Relaxed structures: TaAu2Cu

Films of TaAu2Cu with (110) faces were cut to different thicknesses. Each has the bulk's composition, and bare surfaces. The in-plane lattice was held at the bulk's, and all atoms relaxed.

TaAu2Cu (P4mm), relaxed in PBEsol:
{"group": "P4mm", "cell": {"a": 2.847, "c": 7.745}, "sites": [["Au", "1a", 0, 0, 0.4581], ["Au", "1b", 0.5, 0.5, 0.736], ["Cu", "1b", 0.5, 0.5, 0.2329], ["Ta", "1a", 0, 0, 0.9998]]}

The (110) surface of TaAu2Cu (P4mm), 4.1 Å film, relaxed in r2SCAN:
8
Lattice="7.7901 0 0 0 4.0603 0 0 0 15.0259" pbc="T T F"
Au 2.072 0 6.442
Au 4.215 2.03 6.379
Ta 0.044 2.03 6.615
Cu 5.925 0 6.667
Ta 0.044 0 8.41
Cu 5.925 2.03 8.359
Au 4.215 0 8.647
Au 2.072 2.03 8.584

The (110) surface of TaAu2Cu (P4mm), 4.1 Å film, relaxed in PBEsol:
8
Lattice="7.7446 0 0 0 4.026 0 0 0 15.0259" pbc="T T F"
Au 4.16 2.013 6.433
Au 2.067 0 6.466
Ta 0.054 2.013 6.61
Cu 5.903 0 6.668
Ta 0.054 0 8.416
Cu 5.903 2.013 8.358
Au 4.16 0 8.593
Au 2.067 2.013 8.56

The (110) surface of TaAu2Cu (P4mm), 6.1 Å film, relaxed in r2SCAN:
12
Lattice="7.7901 0 0 0 4.0603 0 0 0 17.0518" pbc="T T F"
Au 1.99 0 6.36
Au 4.291 2.03 6.435
Cu 5.972 0 6.687
Ta 7.788 2.03 6.739
Ta 0.107 0 8.526
Au 4.102 0 8.526
Au 2.155 2.03 8.526
Cu 5.9 2.03 8.526
Ta 7.788 2.03 10.312
Cu 5.972 0 10.365
Au 4.291 2.03 10.617
Au 1.99 0 10.691

The (110) surface of TaAu2Cu (P4mm), 6.1 Å film, relaxed in PBEsol:
12
Lattice="7.7446 0 0 0 4.026 0 0 0 17.0518" pbc="T T F"
Au 2.011 0 6.406
Au 4.222 2.013 6.475
Cu 5.932 0 6.682
Ta 0.012 2.013 6.727
Ta 0.096 0 8.526
Au 4.088 0 8.526
Au 2.132 2.013 8.526
Cu 5.879 2.013 8.526
Ta 0.012 2.013 10.325
Cu 5.932 0 10.37
Au 2.011 0 10.646
Au 4.222 2.013 10.576

The (110) surface of TaAu2Cu (P4mm), 8.1 Å film, relaxed in r2SCAN:
16
Lattice="7.7901 0 0 0 4.0603 0 0 0 19.0777" pbc="T T F"
Au 1.904 0 6.342
Au 4.388 2.03 6.446
Cu 5.997 0 6.677
Ta 7.72 2.03 6.689
Au 2.117 2.03 8.448
Au 4.136 0 8.51
Ta 0.088 0 8.561
Cu 5.95 2.03 8.621
Cu 5.95 0 10.457
Ta 0.088 2.03 10.516
Au 2.117 0 10.63
Au 4.136 2.03 10.567
Ta 7.72 0 12.389
Cu 5.997 2.03 12.401
Au 4.388 0 12.631
Au 1.904 2.03 12.736

The (110) surface of TaAu2Cu (P4mm), 8.1 Å film, relaxed in PBEsol:
16
Lattice="7.7446 0 0 0 4.026 0 0 0 19.0777" pbc="T T F"
Au 1.964 0 6.414
Au 4.273 2.013 6.493
Cu 5.951 0 6.674
Ta 7.716 2.013 6.694
Au 4.126 0 8.527
Au 2.097 2.013 8.48
Ta 0.07 0 8.567
Cu 5.915 2.013 8.588
Cu 5.915 0 10.49
Ta 0.07 2.013 10.51
Au 2.097 0 10.598
Au 4.126 2.013 10.551
Ta 7.716 0 12.384
Cu 5.951 2.013 12.404
Au 4.273 0 12.585
Au 1.964 2.013 12.664

The (110) surface of TaAu2Cu (P4mm), 10.1 Å film, relaxed in r2SCAN:
20
Lattice="7.7901 0 0 0 4.0603 0 0 0 21.1036" pbc="T T F"
Au 1.921 0 6.358
Au 4.361 2.03 6.448
Cu 5.986 0 6.645
Ta 7.707 2.03 6.655
Ta 0.059 0 8.535
Au 4.162 0 8.519
Au 2.095 2.03 8.452
Cu 5.966 2.03 8.602
Au 2.082 0 10.552
Cu 5.991 0 10.552
Ta 0.052 2.03 10.552
Au 4.223 2.03 10.552
Cu 5.966 2.03 12.501
Ta 0.059 0 12.569
Au 4.162 0 12.585
Au 2.095 2.03 12.652
Ta 7.707 2.03 14.449
Cu 5.986 0 14.459
Au 1.921 0 14.746
Au 4.361 2.03 14.656

The (110) surface of TaAu2Cu (P4mm), 10.1 Å film, relaxed in PBEsol:
20
Lattice="7.7446 0 0 0 4.026 0 0 0 21.1036" pbc="T T F"
Au 1.984 0 6.438
Au 4.248 2.013 6.499
Cu 5.939 0 6.659
Ta 7.714 2.013 6.668
Ta 0.046 0 8.54
Au 4.14 0 8.54
Au 2.076 2.013 8.504
Cu 5.927 2.013 8.571
Au 2.068 0 10.552
Cu 5.95 0 10.552
Ta 0.037 2.013 10.552
Au 4.206 2.013 10.552
Cu 5.927 2.013 12.532
Ta 0.046 0 12.564
Au 4.14 0 12.563
Au 2.076 2.013 12.6
Cu 5.939 0 14.445
Ta 7.714 2.013 14.436
Au 4.248 2.013 14.605
Au 1.984 0 14.666
